Relaxed structures: TaMo

The amount of Nb in TaMo was varied, by putting it in place of one Mo atom in cells of 32, 16 and 8 atoms. In each cell the atoms and the lattice relaxed.

Nb substituting for Mo in TaMo (Cmmm), 6.25% Nb, relaxed in PBEsol (VASP):
{"group": "Immm", "cell": {"a": 8.897, "b": 9.231, "c": 12.814}, "sites": [["Mo", "2a", 0, 0, 0], ["Mo", "2c", 0, 0, 0.5], ["Mo", "2d", 0, 0.5, 0], ["Mo", "4i", 0, 0, 0.2506], ["Mo", "4j", 0, 0.5, 0.2497], ["Mo", "8l", 0, 0.2487, 0.3742], ["Mo", "8l", 0, 0.251, 0.1247], ["Nb", "2b", 0, 0.5, 0.5], ["Ta", "8k", 0.25, 0.25, 0.25], ["Ta", "8m", 0.2468, 0, 0.1265], ["Ta", "8m", 0.2495, 0.5, 0.1246], ["Ta", "8n", 0.2498, 0.2503, 0.5]]}

Nb substituting for Mo in TaMo (Cmmm), 12.5% Nb, relaxed in PBEsol (VASP):
{"group": "Fmmm", "cell": {"a": 8.908, "b": 9.239, "c": 12.852}, "sites": [["Mo", "4b", 0, 0, 0.5], ["Mo", "8i", 0, 0, 0.2501], ["Mo", "16m", 0, 0.2491, 0.3745], ["Nb", "4a", 0, 0, 0], ["Ta", "8e", 0.25, 0.25, 0], ["Ta", "8f", 0.25, 0.25, 0.25], ["Ta", "16n", 0.247, 0, 0.3739]]}

Nb substituting for Mo in TaMo (Cmmm), 25% Nb, relaxed in PBEsol (VASP):
8
Lattice="-3.219 0 -4.4562 3.219 0 -4.4562 3.219 -4.6428 0" pbc="T T T"
Ta 1.61 -2.321 -4.456
Ta 0 0 -4.456
Mo 0 -2.321 -2.228
Mo 3.219 -2.321 -2.228
Nb -1.61 0 -2.228
Mo 1.61 0 -2.228
Ta 1.61 -2.321 0
Ta 0 0 0
